Tetragonal HfAlSe from first principles

This crystal was built from HfGaSe (P4/nmm) by replacing Ga by Al.

Our DFT code relaxed the cell in r2SCAN, with our DFT code's soft PAW datasets, plane waves to 500 eV, Gaussian smearing of 0.1 eV. A copy was also relaxed with the hybrid HSE06 (our DFT code).

Computing times, on virtual CPUs of a shared AMD EPYC server
Method | k-points | One run
r2SCAN (our DFT code) | 10×10×4 | 39 s on 1 CPU
SCAN (VASP) | 10×10×4 | not given
HSE06 (our DFT code) | 8×8×3 | 59 s on 2 CPUs
HSEsol+SOC (our DFT code) | 8×8×3 | 80 s on 12 CPUs
One run is the wall time to compute the 6-atom cell from scratch, at fixed geometry with those k-points, plus any analysis of its bands, orbitals and charges, which differs between methods.

The plasma energy is the unscreened one, from the bands' slopes on the Fermi surface, which was sampled on a fine grid of its own, and not on the k-mesh. It is not the plasmon's energy, which is shifted by transitions between bands. Among metals that have been measured, Drude fits to optical data mostly come within 10% of such values for simple and noble metals. They are up to about 40% lower for transition metals and their compounds, and lower still for strongly correlated ones. The mean over directions is a root mean square, and can be far from the value in any one direction: here the values in the basal plane and along c differ by a factor of up to 3.7. Spin-orbit coupling can matter with Hf: in tests on metals with 5d elements, it lowered the plasma energy by 5% typically and 17% at most. The product ρλ of resistivity and mean free path follows from the Fermi surface alone, which was sampled on a fine grid of its own, and not on the k-mesh. It assumes one mean free path λ for all electrons, and gives neither ρ nor λ by itself. The smaller it is, the less resistivity a thin film's or wire's surfaces add. As a guide to real films it is rough: among metals that have been measured, fits to resistivity against thickness match it for some, and are larger for most, at times tenfold. The mean over directions is a harmonic one, and can be far from the value in any one direction: here the values in the basal plane and along c differ by a factor of up to 5.1. Spin-orbit coupling can matter with Hf: in tests on W and Pt, it raised ρλ by 10 to 25%. HSE06 tends to make a metal's bands too wide and its moments too large, so a GGA is often nearer to measurement.

Property | r2SCAN | HSE06
Formation energy (eV/atom) | −0.853 | −0.865
Volume per atom (Å³) | 19.33 | 19.25
Drude plasma energy (mean over directions), in eV | 4.41 | n/a
Resistivity times mean free path, ρλ (mean over directions), in 10⁻¹⁶ Ω m² | 18.6 | n/a

It has no band gap in r2SCAN. It has none in HSE06 or HSEsol+SOC either.

At 0 K, PBEsol in our DFT code finds almost no stiffness against one strain, though HSE06 finds no imaginary vibration at the zone centre.

The crystal is tetragonal (P4/nmm). Its primitive cell in JSON:
{"lattice_angstrom": [[3.6752, 0.0, 0.0], [0.0, 3.6752, 0.0], [0.0, 0.0, 8.5869]], "species": ["Al", "Al", "Se", "Se", "Hf", "Hf"], "fractional": [[0.0, 0.0, 0.0], [0.5, 0.5, 0.0], [0.5, 0.0, 0.6175], [0.0, 0.5, 0.3825], [0.5, 0.0, 0.2746], [0.0, 0.5, 0.7254]]}